Relaxed structures: Ga3Al2N4P

In Ga3Al2N4P, every P atom was replaced by As or Sb. Each began in the structure of Ga3Al2N4P, and the atoms and the lattice relaxed within its symmetry.

Ga3Al2N4As (Cm), relaxed in r2SCAN:
{"group": "Cm", "cell": {"a": 10.939, "b": 3.315, "c": 8.115, "beta": 120.43}, "sites": [["Al", "2a", 0.2033, 0, 0.8088], ["Al", "2a", 0.4087, 0, 0.5951], ["As", "2a", 0.4991, 0.5, 0.2478], ["Ga", "2a", 0.136, 0.5, 0.4591], ["Ga", "2a", 0.2679, 0.5, 0.1925], ["Ga", "2a", 0.4855, 0.5, 0.9503], ["N", "2a", 0.1108, 0.5, 0.6825], ["N", "2a", 0.1873, 0, 0.034], ["N", "2a", 0.3183, 0.5, 0.467], ["N", "2a", 0.3831, 0, 0.8128]]}

Ga3Al2N4Sb (Cm), relaxed in r2SCAN:
{"group": "Cm", "cell": {"a": 11.148, "b": 3.319, "c": 8.348, "beta": 120.0}, "sites": [["Al", "2a", 0.2041, 0, 0.8122], ["Al", "2a", 0.4115, 0, 0.5935], ["Ga", "2a", 0.154, 0.5, 0.4869], ["Ga", "2a", 0.2538, 0.5, 0.1881], ["Ga", "2a", 0.4817, 0.5, 0.9335], ["N", "2a", 0.1131, 0.5, 0.6899], ["N", "2a", 0.1825, 0, 0.0285], ["N", "2a", 0.3227, 0.5, 0.4691], ["N", "2a", 0.3793, 0, 0.8025], ["Sb", "2a", 0.4974, 0.5, 0.2458]]}
